Relaxed structures: Ga2Si2O7

One point defect at a time was put into Ga2Si2O7: Si-on-Ga antisite; H interstitial. The perfect cell has 33 atoms. Its lattice was held, and the atoms relaxed.

A neutral Si-on-Ga antisite in Ga2Si2O7 (C2/m), 33-atom cell, relaxed in r2SCAN (VASP):
{"group": "C2", "cell": {"a": 12.497, "b": 8.101, "c": 6.793, "beta": 92.08}, "sites": [["Ga", "2a", 0, 0.0327, 0], ["Ga", "4c", 0.1555, 0.1598, 0.6725], ["Ga", "4c", 0.194, 0.5311, 0.66], ["O", "2b", 0, 0.7746, 0.5], ["O", "4c", 0.0018, 0.1857, 0.7777], ["O", "4c", 0.0379, 0.5099, 0.1783], ["O", "4c", 0.0548, 0.8249, 0.1503], ["O", "4c", 0.1074, 0.3583, 0.5195], ["O", "4c", 0.132, 0.6672, 0.889], ["O", "4c", 0.1518, 0.0034, 0.8916], ["O", "4c", 0.1572, 0.9955, 0.4468], ["O", "4c", 0.191, 0.6718, 0.4304], ["O", "4c", 0.1958, 0.2862, 0.2059], ["O", "4c", 0.2245, 0.3413, 0.8398], ["Si", "2a", 0, 0.646, 0], ["Si", "4c", 0.0784, 0.3418, 0.2798], ["Si", "4c", 0.104, 0.8183, 0.3805], ["Si", "4c", 0.2114, 0.8282, 0.9458]]}

A neutral Si-on-Ga antisite in Ga2Si2O7 (C2/m), 33-atom cell, relaxed in PBEsol (VASP):
{"group": "C2", "cell": {"a": 12.334, "b": 8.182, "c": 6.812, "beta": 90.36}, "sites": [["Ga", "2a", 0, 0.0402, 0], ["Ga", "4c", 0.1546, 0.1616, 0.672], ["Ga", "4c", 0.1931, 0.5319, 0.6607], ["O", "2b", 0, 0.7782, 0.5], ["O", "4c", 0.0001, 0.1853, 0.7728], ["O", "4c", 0.0403, 0.5068, 0.178], ["O", "4c", 0.0641, 0.8209, 0.143], ["O", "4c", 0.1078, 0.3611, 0.5215], ["O", "4c", 0.1284, 0.664, 0.8805], ["O", "4c", 0.1492, 0.0057, 0.8908], ["O", "4c", 0.1577, 0.9976, 0.4439], ["O", "4c", 0.1922, 0.6706, 0.432], ["O", "4c", 0.2007, 0.2849, 0.2042], ["O", "4c", 0.2239, 0.3429, 0.8388], ["Si", "2a", 0, 0.637, 0], ["Si", "4c", 0.0814, 0.3414, 0.2819], ["Si", "4c", 0.1075, 0.8194, 0.3778], ["Si", "4c", 0.2037, 0.8278, 0.955]]}

A neutral H interstitial in Ga2Si2O7 (C2/m), 33-atom cell, relaxed in r2SCAN (VASP):
34
Lattice="3.1539 0 -6.0169 -5.4255 -4.0505 -3.0995 -5.4255 4.0505 -3.0995" pbc="T T T"
O -5.896 0.136 -10.016
Ga -2.432 -1.486 -9.069
Ga -2.249 1.56 -9.058
O -8.124 0.064 -8.669
O -3.492 0.078 -8.47
O -5.782 -1.441 -7.988
O -2.919 2.782 -7.772
O -3.118 -2.675 -7.71
Si -4.899 -0.116 -7.652
O -5.716 1.297 -7.676
O -1.025 -1.329 -7.571
Si -0.051 -0.025 -7.46
O -0.956 1.318 -7.543
Si -9.098 0.181 -7.364
O -8 0.627 -6.26
Ga -1.608 2.572 -6.285
Ga -1.629 -2.522 -6.234
O -4.439 -0.506 -6.159
Ga -6.121 -2.546 -5.974
O 0.638 -0.072 -6.026
O -2.767 1.344 -5.242
Si -3.418 -0.13 -4.989
O -2.258 -1.257 -4.907
Si 1.452 -0.026 -4.655
Si -7.593 0.213 -4.737
O -6.865 -1.239 -4.605
O -6.576 1.533 -4.605
H -3.43 2.023 -4.629
O -4.862 -2.776 -4.3
O -4.207 2.744 -3.958
O -4.41 -0.023 -3.714
O 0.312 -0.229 -3.493
Ga -1.074 -1.568 -3.291
O -1.994 -0.043 -2.532

A neutral H interstitial in Ga2Si2O7 (C2/m), 33-atom cell, relaxed in PBEsol (VASP):
34
Lattice="3.2538 0 -5.9847 -5.3994 -4.0908 -2.9791 -5.3994 4.0908 -2.9791" pbc="T T T"
O -5.758 0.108 -9.734
Ga -2.306 -1.534 -8.957
Ga -2.086 1.62 -8.921
O -3.494 0.087 -8.518
O -8.039 0.064 -8.446
O -5.718 -1.486 -7.736
O -3.018 -2.707 -7.577
Si -4.853 -0.097 -7.562
O -2.829 2.779 -7.607
O -0.945 -1.36 -7.48
O -5.651 1.332 -7.502
Si 0.04 -0.042 -7.4
O -0.882 1.311 -7.415
Si -9.002 0.204 -7.119
Ga -1.55 -2.552 -6.13
O -4.255 -0.443 -6.105
Ga -1.556 2.56 -6.149
O 0.72 -0.103 -5.958
O -7.932 0.655 -5.991
Ga -6.065 -2.583 -5.863
O -2.641 1.364 -5.029
O -2.205 -1.293 -4.797
Si -3.327 -0.113 -4.849
Si 1.528 -0.037 -4.573
O -6.802 -1.287 -4.525
Si -7.494 0.216 -4.439
O -6.496 1.598 -4.447
H -3.348 2.073 -4.423
O -4.808 -2.798 -4.205
O -4.124 2.789 -3.821
O -4.388 -0.02 -3.608
O 0.35 -0.244 -3.432
Ga -1.04 -1.591 -3.215
O -1.981 -0.026 -2.499
